Relaxed structures: Zr2Nb3CN4

One point defect at a time was put into Zr2Nb3CN4: N vacancy (site 3 of 4); Nb-on-Zr antisite (next to 6 N). The perfect cell has 30 atoms. Its lattice was held, and the atoms relaxed.

Zr2Nb3CN4 (Cm), relaxed in PBEsol (VASP):
{"group": "Cm", "cell": {"a": 10.487, "b": 3.157, "c": 7.762, "beta": 119.81}, "sites": [["C", "2a", 0.0988, 0.5, 0.4006], ["N", "2a", 0.2009, 0, 0.8014], ["N", "2a", 0.3044, 0.5, 0.2014], ["N", "2a", 0.3993, 0, 0.6021], ["N", "2a", 0.4962, 0.5, 0.9952], ["Nb", "2a", 0.0051, 0, 0.4956], ["Nb", "2a", 0.2892, 0.5, 0.6957], ["Nb", "2a", 0.4062, 0, 0.1081], ["Zr", "2a", 0.0984, 0.5, 0.8959], ["Zr", "2a", 0.2015, 0, 0.304]]}

A neutral N vacancy (site 3 of 4) in Zr2Nb3CN4 (Cm), 30-atom cell, relaxed in PBEsol (VASP):
29
Lattice="-5.2437 -4.7356 0.0177 -5.2437 4.7356 0.0177 3.8364 0 -6.7478" pbc="T T T"
Nb -2.817 -3.157 -5.951
Nb -2.775 -0.046 -6.048
Nb -2.775 3.203 -6.048
N -4.238 -1.594 -5.359
N 1.005 0.015 -5.377
Zr -0.463 -1.544 -4.67
Zr -5.707 -0.035 -4.652
Zr -0.501 1.579 -4.703
C -1.893 -3.157 -4.02
C -1.931 0.004 -4.04
C -1.931 3.153 -4.04
Nb -3.257 -1.57 -3.408
Nb -8.5 -0.008 -3.39
Nb -3.257 1.579 -3.274
N -4.778 -3.157 -2.667
N -4.774 -0.007 -2.663
N -4.774 3.164 -2.663
Nb -6.274 -1.554 -2.022
Nb -1.03 -0.025 -2.04
Nb -6.299 1.579 -2.026
N -2.391 -1.588 -1.35
N -7.635 0.01 -1.332
N -2.328 1.579 -1.305
Zr -3.811 -3.157 -0.697
Zr -3.802 0.001 -0.681
Zr -3.802 3.156 -0.681
N -5.265 -1.594 -0.021
N -0.021 0.016 -0.039
N -5.262 1.579 -0.031

A neutral Nb-on-Zr antisite (next to 6 N) in Zr2Nb3CN4 (Cm), 30-atom cell, relaxed in PBEsol (VASP):
30
Lattice="-5.2437 -4.7356 0.0177 -5.2437 4.7356 0.0177 3.8364 0 -6.7478" pbc="T T T"
Nb -2.824 -3.205 -5.974
Nb -2.766 0 -6.019
Nb -2.824 3.205 -5.974
N -4.22 -1.575 -5.374
N 0.991 0 -5.423
N -4.22 1.575 -5.374
Zr -0.456 -1.567 -4.696
Zr -5.712 0 -4.671
Zr -0.456 1.567 -4.696
C -1.91 -3.141 -4.008
C -1.898 0 -4.028
C -1.91 3.141 -4.008
Nb -3.259 -1.548 -3.376
Nb -8.509 0 -3.382
Nb -3.259 1.548 -3.376
N -4.783 -3.156 -2.658
N -4.734 0 -2.696
N -4.783 3.156 -2.658
Nb -6.23 -1.479 -2.027
Nb -1.093 0 -2.008
Nb -6.23 1.479 -2.027
N -2.359 -1.586 -1.325
N -7.657 0 -1.305
N -2.359 1.586 -1.325
Zr -3.811 -3.12 -0.697
Nb -3.877 0 -0.718
Zr -3.811 3.12 -0.697
N -5.28 -1.597 -0.005
N 0.001 0 -0.038
N -5.28 1.597 -0.005
